Relaxed structures: MgZn7O8

One point defect at a time was put into MgZn7O8: O vacancy (site 3 of 8); O vacancy (site 4 of 8). The perfect cell has 32 atoms. Its lattice was held, and the atoms relaxed.

A neutral O vacancy (site 3 of 8) in MgZn7O8 (Pm), 32-atom cell, relaxed in PBE:
31
Lattice="5.6779 3.2856 0 -5.6779 3.2856 0 0 -3.2856 10.5565" pbc="T T T"
Zn -0.948 1.643 0.006
O -0.95 1.643 2.014
O -3.794 3.27 1.95
O 1.884 3.301 1.95
O -0.933 4.928 1.978
Zn 0.963 1.643 2.607
Zn -1.906 3.289 2.628
Zn 3.772 3.282 2.628
Zn 0.958 4.928 2.659
O -1.884 0.002 4.648
O 0.942 1.643 4.621
O -1.884 3.283 4.648
O -4.734 1.643 4.665
Zn 1.897 0.018 5.294
Mg -0.942 1.643 5.275
Mg 4.719 1.643 5.263
Zn 1.897 3.268 5.294
O -0.95 -1.643 7.26
O -3.803 -0.033 7.324
O 1.875 0.033 7.324
O -0.909 1.643 7.294
Zn 0.939 -1.643 7.916
Zn -1.882 0.001 7.923
Zn 3.795 -0.001 7.923
Zn 0.939 1.643 8.159
O 0.957 -1.643 9.932
O -1.896 0.012 9.935
O 3.782 -0.012 9.935
Zn -3.845 -0.101 10.489
Zn 1.833 0.101 10.489
Zn -0.838 1.643 10.512

A neutral O vacancy (site 4 of 8) in MgZn7O8 (Pm), 32-atom cell, relaxed in PBE:
31
Lattice="5.6779 3.2856 0 -5.6779 3.2856 0 0 -3.2856 10.5565" pbc="T T T"
Zn 1.889 3.286 0.01
O -0.941 1.647 2.014
O -3.792 3.286 1.973
O 1.883 3.286 2.018
O -0.941 4.924 2.014
Zn 3.784 3.286 2.644
Zn 0.961 1.625 2.674
Zn -1.917 3.286 2.661
Zn 0.961 4.946 2.674
O -1.88 0 4.652
O 0.951 1.613 4.691
O -4.727 1.673 4.691
O -1.916 3.286 4.684
Mg -0.961 1.642 5.27
Mg 4.717 1.643 5.27
Zn 1.904 3.286 5.269
Zn 1.902 0 5.505
O -0.945 -1.652 7.27
O -3.799 0 7.291
O -0.945 1.652 7.27
Zn 0.997 -1.541 7.85
Zn 0.997 1.541 7.85
Zn -1.887 0 7.919
Zn 3.691 0 7.87
O 0.952 -1.627 9.869
O -1.887 0 9.923
O 3.776 0 9.887
O 0.952 1.627 9.869
Zn -0.939 -1.646 10.544
Zn -3.796 0 10.513
Zn -0.939 1.646 10.544
